In2Al2Sb3As (C2)

In2Al2Sb3As was derived from InAlAs2 (I-42d) by replacing 75% of the As by Sb in an ordered pattern.

Our DFT code relaxed the cell in HSE06, with our DFT code's soft PAW datasets, plane waves to 420 eV, Gaussian smearing of 0.02 eV, and energies, forces and stresses corrected to twice the k-points along each axis by r2SCAN's change. That geometry also served for G0W0@r2SCAN (VASP). A copy was also relaxed with r2SCAN (our DFT code).

Computing times, on virtual CPUs of a shared Intel Xeon server
Method | k-points | One run
HSE06 (our DFT code) | 4×4×4 | 3.4 min on 2 CPUs
r2SCAN (our DFT code) | 6×6×6 | 2.3 min on 2 CPUs
MS-PBEl (VASP) | 6×6×6 | not given
DD-RSH-CAM (our DFT code) | 4×4×4 | 3 min on 2 CPUs
G0W0@r2SCAN (VASP) | 3×3×3 | not given
evGW0@r2SCAN (VASP) | 3×3×3 | not given
One run is the wall time to compute the 8-atom cell from scratch, at fixed geometry with those k-points, plus any analysis of its bands, orbitals and charges, which differs between methods. One run of DD-RSH-CAM (our DFT code) leaves out the run for its permittivity. Semilocal runs correct the energies, forces and stresses of HSE06 (our DFT code) for a coarse k-mesh, and a single run's time leaves them out.

The G0W0@r2SCAN gap is rough, as its basis and k-mesh aren't fully converged. Spin-orbit coupling is left out of the properties listed below, though the crystal holds Sb.

Property | HSE06 | G0W0@r2SCAN | r2SCAN
Band gap (eV) | 1.13 | 1.24 | 0.87
Formation energy (eV/atom) | −0.303 | n/a | −0.307
Volume per atom (Å³) | 30.25 | n/a | 30.33
Harmonic-mean electron mass (m_e) | n/a | n/a | 0.068

In HSE06 the gap is direct. The self-consistent evGW0@r2SCAN in the program VASP gives a band gap of 1.27 eV. Local-orbital PBEsol in the program GPAW disagrees on the band gap, giving 0.40 eV. PBEsol in our DFT code disagrees on the band gap, giving 0.42 eV.

At 0 K, HSE06 finds no imaginary vibration at the zone centre. Its HSE06 energy of mixing from InAlAs2 and InAlSb2 in the I-42d structure is +13 meV/atom.

data_In2Al2Sb3As
_symmetry_space_group_name_H-M 'C2'
_symmetry_Int_Tables_number 5
_cell_length_a 13.87
_cell_length_b 6.241
_cell_length_c 6.239
_cell_angle_alpha 90
_cell_angle_beta 116.37
_cell_angle_gamma 90
loop_
_atom_site_label
_atom_site_fract_x
_atom_site_fract_y
_atom_site_fract_z
Al1 0.1194 0.3868 0.383
Sb1 0.2499 0.1256 0.7268
Sb2 0 0.1465 0
As1 0 0.604 0.5
In1 0.3782 0.3624 0.1386